Relaxed structures: AlAs

The outermost plane of As on both faces of a (110) film of AlAs was replaced by N, P or Sb. The film has 10 atoms in its cell. They relaxed, at the in-plane lattice that an earlier step gave it.

A (110) film of AlAs, about 10 Å thick, relaxed in PBE (VASP):
10
Lattice="5.7359 0 0 0 4.0559 0 0 0 21.1067" pbc="T T F"
As 4.363 0 6.281
Al 3.195 2.028 6.998
Al 5.587 0 8.447
As 1.294 2.028 8.532
As 4.217 0 10.553
Al 2.754 2.028 10.553
As 1.294 2.028 12.575
Al 5.587 0 12.66
Al 3.195 2.028 14.109
As 4.363 0 14.825

A (110) film of AlAs, about 10 Å thick, with N for the outermost As, relaxed in PBE (VASP):
10
Lattice="5.7359 0 0 0 4.0559 0 0 0 21.5542" pbc="T T F"
N 4.069 0 7.432
Al 3.527 2.028 7.48
Al 5.533 0 8.587
As 1.31 2.028 8.641
As 4.256 0 10.777
Al 2.714 2.028 10.777
As 1.31 2.028 12.913
Al 5.533 0 12.967
N 4.069 0 14.122
Al 3.527 2.028 14.074

A (110) film of AlAs, about 10 Å thick, with P for the outermost As, relaxed in PBE (VASP):
10
Lattice="5.7359 0 0 0 4.0559 0 0 0 21.5542" pbc="T T F"
P 4.313 0 6.666
Al 3.243 2.028 7.264
Al 5.587 0 8.666
As 1.295 2.028 8.741
As 4.223 0 10.777
Al 2.749 2.028 10.777
As 1.295 2.028 12.814
Al 5.587 0 12.888
Al 3.243 2.028 14.29
P 4.313 0 14.888

A (110) film of AlAs, about 10 Å thick, with Sb for the outermost As, relaxed in PBE (VASP):
10
Lattice="5.7359 0 0 0 4.0559 0 0 0 21.5542" pbc="T T F"
Sb 4.438 0 6.217
Al 3.091 2.028 7.139
Al 5.596 0 8.672
As 1.299 2.028 8.786
As 4.223 0 10.777
Al 2.778 2.028 10.777
As 1.299 2.028 12.768
Al 5.596 0 12.882
Al 3.091 2.028 14.415
Sb 4.438 0 15.338
